Relaxed structures: NaMnO2

In NaMnO2, one Mn atom in 8 was replaced by Co or Zn. All runs used one cell of 32 atoms, in which the atoms and the lattice relaxed.

Co substituting for Mn in NaMnO2 (P2/c), 1 in 8, spin-polarized, relaxed in PBE:
32
Lattice="-5.7148 0.0126 0 -2.8574 0.0063 6.3419 -0.0211 9.7629 0" pbc="T T T"
Na -5.715 0.013 0.8
Na -2.857 0.006 0.764
Na -5.725 4.894 0.782
Na -2.868 4.888 0.784
O -5.723 2.441 1.112
O -2.866 2.429 1.115
O -5.728 7.347 1.112
O -2.87 7.346 1.115
Mn -4.296 2.44 2.396
Mn -1.436 2.424 2.396
Mn -1.44 7.336 2.396
Mn -4.3 7.352 2.396
O -4.297 4.894 2.644
O -1.439 4.881 2.644
O -1.417 0.03 2.665
O -4.319 9.746 2.665
O -5.725 2.483 3.7
O -2.867 2.452 3.694
O -5.726 7.305 3.7
O -2.869 7.324 3.694
Co -5.715 0.013 3.945
Mn -5.725 4.894 3.944
Mn -2.868 4.888 3.947
Mn -2.857 0.006 3.956
O -7.142 0.018 5.217
O -7.152 4.896 5.229
O -4.298 4.892 5.229
O -4.308 9.77 5.217
Na -7.147 2.441 5.553
Na -4.299 2.434 5.553
Na -4.303 7.347 5.553
Na -7.152 7.354 5.553

Zn substituting for Mn in NaMnO2 (P2/c), 1 in 8, spin-polarized, relaxed in PBE:
32
Lattice="-5.7647 0.0316 0 -2.8823 0.0158 6.3527 -0.0523 9.7245 0" pbc="T T T"
Na -5.791 4.894 0.736
Na -2.909 4.878 0.727
Na -2.882 0.016 0.786
Na -5.765 0.032 0.866
O -5.806 2.499 1.142
O -2.945 2.482 1.119
O -5.776 7.289 1.142
O -2.872 7.274 1.119
Mn -1.491 2.406 2.407
Mn -4.355 2.586 2.389
Mn -1.462 7.17 2.389
Mn -4.326 7.35 2.407
O -1.499 0.291 2.65
O -4.352 4.863 2.613
O -1.465 4.893 2.613
O -4.318 9.465 2.65
O -2.927 2.57 3.688
O -5.804 2.868 3.715
O -5.778 6.92 3.715
O -2.89 7.186 3.688
Mn -5.791 4.894 3.893
Mn -2.909 4.878 3.932
Zn -5.765 0.032 3.995
Mn -2.882 0.016 3.997
O -7.217 4.898 5.181
O -4.365 4.89 5.181
O -4.248 0.05 5.313
O -7.334 9.738 5.313
Na -7.252 2.409 5.566
Na -4.355 2.415 5.575
Na -7.227 7.373 5.575
Na -4.33 7.379 5.566
